Relaxed structures: WMoSeTe3

In WMoSeTe3, every Mo atom was replaced by Nb or Re. Each began in the structure of WMoSeTe3, and the atoms and the lattice relaxed within its symmetry.

WMoSeTe3 (P3m1), relaxed in rev-vdW-DF2 (VASP):
{"group": "P3m1", "cell": {"a": 3.472, "c": 27.71}, "sites": [["Mo", "1a", 0, 0, 0.4996], ["Mo", "1b", "1/3", "2/3", 0.7557], ["Se", "1b", "1/3", "2/3", 0.058], ["Se", "1b", "1/3", "2/3", 0.9404], ["Te", "1a", 0, 0, 0.1764], ["Te", "1a", 0, 0, 0.3098], ["Te", "1a", 0, 0, 0.6893], ["Te", "1a", 0, 0, 0.822], ["Te", "1b", "1/3", "2/3", 0.4332], ["Te", "1b", "1/3", "2/3", 0.566], ["W", "1a", 0, 0, 0.9992], ["W", "1b", "1/3", "2/3", 0.2431]]}

WMoSeTe3 (P3m1), relaxed in SCAN+rVV10 (VASP):
{"group": "P3m1", "cell": {"a": 3.443, "c": 28.062}, "sites": [["Mo", "1a", 0, 0, 0.4999], ["Mo", "1b", "1/3", "2/3", 0.7541], ["Se", "1b", "1/3", "2/3", 0.0573], ["Se", "1b", "1/3", "2/3", 0.9426], ["Te", "1a", 0, 0, 0.1786], ["Te", "1a", 0, 0, 0.3087], ["Te", "1a", 0, 0, 0.6892], ["Te", "1a", 0, 0, 0.8191], ["Te", "1b", "1/3", "2/3", 0.435], ["Te", "1b", "1/3", "2/3", 0.5648], ["W", "1a", 0, 0, 0.9999], ["W", "1b", "1/3", "2/3", 0.2436]]}

WMoSeTe3 (P3m1), relaxed in vdW-DF-cx (SIESTA):
{"group": "P3m1", "cell": {"a": 3.475, "c": 27.391}, "sites": [["Mo", "1a", 0, 0, 0.4994], ["Mo", "1b", "1/3", "2/3", 0.7555], ["Se", "1b", "1/3", "2/3", 0.0596], ["Se", "1b", "1/3", "2/3", 0.9398], ["Te", "1a", 0, 0, 0.175], ["Te", "1a", 0, 0, 0.311], ["Te", "1a", 0, 0, 0.6878], ["Te", "1a", 0, 0, 0.8231], ["Te", "1b", "1/3", "2/3", 0.4318], ["Te", "1b", "1/3", "2/3", 0.5671], ["W", "1a", 0, 0, 0.9997], ["W", "1b", "1/3", "2/3", 0.243]]}

WNbSeTe3 (P3m1), relaxed in SCAN+rVV10 (VASP):
{"group": "P3m1", "cell": {"a": 3.492, "c": 28.071}, "sites": [["Nb", "1a", 0, 0, 0.4996], ["Nb", "1b", "1/3", "2/3", 0.7548], ["Se", "1b", "1/3", "2/3", 0.057], ["Se", "1b", "1/3", "2/3", 0.9434], ["Te", "1a", 0, 0, 0.1788], ["Te", "1a", 0, 0, 0.3074], ["Te", "1a", 0, 0, 0.6874], ["Te", "1a", 0, 0, 0.8227], ["Te", "1b", "1/3", "2/3", 0.4318], ["Te", "1b", "1/3", "2/3", 0.5669], ["W", "1a", 0, 0, 0.0002], ["W", "1b", "1/3", "2/3", 0.2431]]}

WNbSeTe3 (P3m1), relaxed in vdW-DF-cx (SIESTA):
{"group": "P3m1", "cell": {"a": 3.522, "c": 27.341}, "sites": [["Nb", "1a", 0, 0, 0.4982], ["Nb", "1b", "1/3", "2/3", 0.7552], ["Se", "1b", "1/3", "2/3", 0.0603], ["Se", "1b", "1/3", "2/3", 0.9413], ["Te", "1a", 0, 0, 0.1758], ["Te", "1a", 0, 0, 0.3106], ["Te", "1a", 0, 0, 0.6853], ["Te", "1a", 0, 0, 0.8256], ["Te", "1b", "1/3", "2/3", 0.4282], ["Te", "1b", "1/3", "2/3", 0.5682], ["W", "1a", 0, 0, 0.0009], ["W", "1b", "1/3", "2/3", 0.2432]]}

WReSeTe3 (P3m1), unstable to distortion according to a learned potential, relaxed in rev-vdW-DF2 (VASP) (doubtful):
{"group": "P3m1", "cell": {"a": 3.478, "c": 27.426}, "sites": [["Re", "1a", 0, 0, 0.5008], ["Re", "1b", "1/3", "2/3", 0.7547], ["Se", "1b", "1/3", "2/3", 0.0573], ["Se", "1b", "1/3", "2/3", 0.9389], ["Te", "1a", 0, 0, 0.1767], ["Te", "1a", 0, 0, 0.3113], ["Te", "1a", 0, 0, 0.6882], ["Te", "1a", 0, 0, 0.8202], ["Te", "1b", "1/3", "2/3", 0.4354], ["Te", "1b", "1/3", "2/3", 0.5673], ["W", "1a", 0, 0, 0.9981], ["W", "1b", "1/3", "2/3", 0.244]]}

WReSeTe3 (P3m1), unstable to distortion according to a learned potential, relaxed in vdW-DF-cx (SIESTA):
{"group": "P3m1", "cell": {"a": 3.462, "c": 27.126}, "sites": [["Re", "1a", 0, 0, 0.5004], ["Re", "1b", "1/3", "2/3", 0.7542], ["Se", "1b", "1/3", "2/3", 0.059], ["Se", "1b", "1/3", "2/3", 0.9379], ["Te", "1a", 0, 0, 0.1756], ["Te", "1a", 0, 0, 0.3134], ["Te", "1a", 0, 0, 0.6856], ["Te", "1a", 0, 0, 0.8218], ["Te", "1b", "1/3", "2/3", 0.4328], ["Te", "1b", "1/3", "2/3", 0.569], ["W", "1a", 0, 0, 0.9985], ["W", "1b", "1/3", "2/3", 0.2445]]}
